ErNbS4 (I-4m2)

The starting structure is that of TiO2 (I4_1/amd), with O replaced by S and Ti replaced by equal parts of Er and Nb in one ordered arrangement.

Method
We optimised the atoms and lattice with plane-wave PBEsol in VASP, keeping the symmetry. We then ran r2SCAN (VASP) on the result. For comparison we relaxed it with the machine-learned potential MACE-MPA-0.

Computing times, on virtual CPUs of a shared server
Method | k-points | One run
PBEsol (VASP) | 8×8×8 | 4.3 min on 8 CPUs
r2SCAN (VASP) | 8×8×8 | 4.7 min on 2 CPUs
MACE-MPA-0 | n/a | under 1 s on 1 CPU
One run is the wall time to compute the 6-atom cell from scratch, at fixed geometry with those k-points, plus any analysis of its bands, orbitals and charges, which differs between methods.

A machine-learned potential finds that this structure, once disturbed, distorts and gains at least 85 meV per atom. The density of states is a broadened average over interpolated bands, and can be 20% or more from the value at the Fermi level itself. The formation energy's elemental references include the S8 molecule. PBEsol: The 4f electrons are frozen in the core as in Lu3+, so there are no 4f levels or moments; without U the 4f levels lie too near the Fermi level. r2SCAN: The 4f electrons are frozen in the core as in Er3+ and Lu3+, so there are no 4f levels or moments.

Properties
Method | Formation energy (eV/atom) | Volume per atom (Å³) | Density of states at E_F (states/eV per atom)
PBEsol | −0.923 | 22.66 | 3.43
MACE-MPA-0 | −1.181 | 25.60 | n/a
r2SCAN | n/a | n/a | 0.13

It has no band gap in PBEsol, and the states at the Fermi level are mainly Er f.

Stability
At 0 K, MACE-MPA-0 finds it unstable, with imaginary vibration at the zone centre (down to 183i cm⁻¹).

Structure
{"space_group": "I-4m2 (No. 119)", "abc_angstrom": [4.984, 4.984, 10.948], "angles": [90, 90, 90], "sites": [["S", "4f", 0, 0.5, 0.0311], ["S", "4e", 0, 0, 0.2454], ["Nb", "2c", 0, 0.5, 0.25], ["Er", "2a", 0, 0, 0]]}